Relaxed structures: BaIrAlO6

One point defect at a time was put into BaIrAlO6: Ba interstitial; Ar interstitial. The perfect cell has 54 atoms. Its lattice was held, and the atoms relaxed.

A neutral Ba interstitial in BaIrAlO6 (P312), 54-atom cell, spin-polarized, relaxed in r2SCAN:
{"group": "R32", "cell": {"a": 8.823, "c": 34.101}, "sites": [["Al", "6c", 0, 0, 0.0793], ["Al", "6c", 0, 0, 0.2463], ["Al", "6c", 0, 0, 0.4099], ["Ba", "3b", 0, 0, 0.5], ["Ba", "9d", 0, 0.6783, 0], ["Ba", "9e", 0, 0.6036, 0.5], ["Ir", "18f", 0.0001, 0.3332, 0.0813], ["O", "18f", 0.052, 0.1903, 0.8867], ["O", "18f", 0.0621, 0.1988, 0.0482], ["O", "18f", 0.071, 0.2102, 0.216], ["O", "18f", 0.0718, 0.2081, 0.3819], ["O", "18f", 0.0824, 0.2017, 0.7217], ["O", "18f", 0.0965, 0.2083, 0.5577]]}

A neutral Ba interstitial in BaIrAlO6 (P312), 54-atom cell, spin-polarized, relaxed in PBEsol (doubtful):
{"group": "R32", "cell": {"a": 8.776, "c": 34.298}, "sites": [["Al", "6c", 0, 0, 0.079], ["Al", "6c", 0, 0, 0.246], ["Al", "6c", 0, 0, 0.4107], ["Ba", "3b", 0, 0, 0.5], ["Ba", "9d", 0, 0.6812, 0], ["Ba", "9e", 0, 0.5993, 0.5], ["Ir", "18f", 0.0001, 0.3328, 0.7484], ["O", "18f", 0.0506, 0.1894, 0.8866], ["O", "18f", 0.0587, 0.198, 0.0479], ["O", "18f", 0.0699, 0.2091, 0.2156], ["O", "18f", 0.0761, 0.2097, 0.3829], ["O", "18f", 0.0837, 0.2019, 0.7219], ["O", "18f", 0.0948, 0.2076, 0.5572]]}

A neutral Ba interstitial in BaIrAlO6 (P312), 54-atom cell, spin-polarized, relaxed in r2SCAN+D3(BJ):
{"group": "R32", "cell": {"a": 8.808, "c": 33.814}, "sites": [["Al", "6c", 0, 0, 0.0906], ["Al", "6c", 0, 0, 0.2538], ["Al", "6c", 0, 0, 0.4206], ["Ba", "3a", 0, 0, 0], ["Ba", "9d", 0, 0.6048, 0], ["Ba", "9e", 0, 0.6791, 0.5], ["Ir", "18f", 0.0001, 0.3335, 0.2479], ["O", "18f", 0.0505, 0.1897, 0.3864], ["O", "18f", 0.0602, 0.1976, 0.5478], ["O", "18f", 0.0706, 0.208, 0.8811], ["O", "18f", 0.0711, 0.2108, 0.7157], ["O", "18f", 0.0835, 0.2016, 0.2217], ["O", "18f", 0.0981, 0.2084, 0.058]]}

A neutral Ar interstitial in BaIrAlO6 (P312), 54-atom cell, relaxed in r2SCAN:
{"group": "R32", "cell": {"a": 8.823, "c": 34.101}, "sites": [["Al", "6c", 0, 0, 0.0818], ["Al", "6c", 0, 0, 0.2485], ["Al", "6c", 0, 0, 0.4088], ["Ar", "3b", 0, 0, 0.5], ["Ba", "9d", 0, 0.6848, 0], ["Ba", "9e", 0, 0.6378, 0.5], ["Ir", "18f", 0.0004, 0.3327, 0.0808], ["O", "18f", 0.0416, 0.1869, 0.0477], ["O", "18f", 0.0551, 0.1943, 0.8857], ["O", "18f", 0.0666, 0.2058, 0.2182], ["O", "18f", 0.0726, 0.208, 0.3807], ["O", "18f", 0.0743, 0.1984, 0.7196], ["O", "18f", 0.0958, 0.211, 0.5608]]}

A neutral Ar interstitial in BaIrAlO6 (P312), 54-atom cell, relaxed in PBEsol:
{"group": "R32", "cell": {"a": 8.776, "c": 34.298}, "sites": [["Al", "6c", 0, 0, 0.0818], ["Al", "6c", 0, 0, 0.2486], ["Al", "6c", 0, 0, 0.4108], ["Ar", "3b", 0, 0, 0.5], ["Ba", "9d", 0, 0.683, 0], ["Ba", "9e", 0, 0.6403, 0.5], ["Ir", "18f", 0, 0.3326, 0.0814], ["O", "18f", 0.0552, 0.1945, 0.0486], ["O", "18f", 0.0677, 0.2001, 0.8864], ["O", "18f", 0.0758, 0.21, 0.2186], ["O", "18f", 0.0818, 0.2028, 0.7202], ["O", "18f", 0.0834, 0.2125, 0.383], ["O", "18f", 0.0998, 0.2149, 0.5597]]}

A neutral Ar interstitial in BaIrAlO6 (P312), 54-atom cell, relaxed in r2SCAN+D3(BJ):
{"group": "R32", "cell": {"a": 8.808, "c": 33.814}, "sites": [["Al", "6c", 0, 0, 0.0916], ["Al", "6c", 0, 0, 0.2516], ["Al", "6c", 0, 0, 0.4181], ["Ar", "3a", 0, 0, 0], ["Ba", "9d", 0, 0.6381, 0], ["Ba", "9e", 0, 0.6858, 0.5], ["Ir", "18f", 0.0005, 0.3327, 0.5808], ["O", "18f", 0.0392, 0.1854, 0.5473], ["O", "18f", 0.0528, 0.1933, 0.3853], ["O", "18f", 0.0661, 0.2059, 0.7178], ["O", "18f", 0.0711, 0.2078, 0.88], ["O", "18f", 0.0746, 0.198, 0.2195], ["O", "18f", 0.0973, 0.2111, 0.061]]}
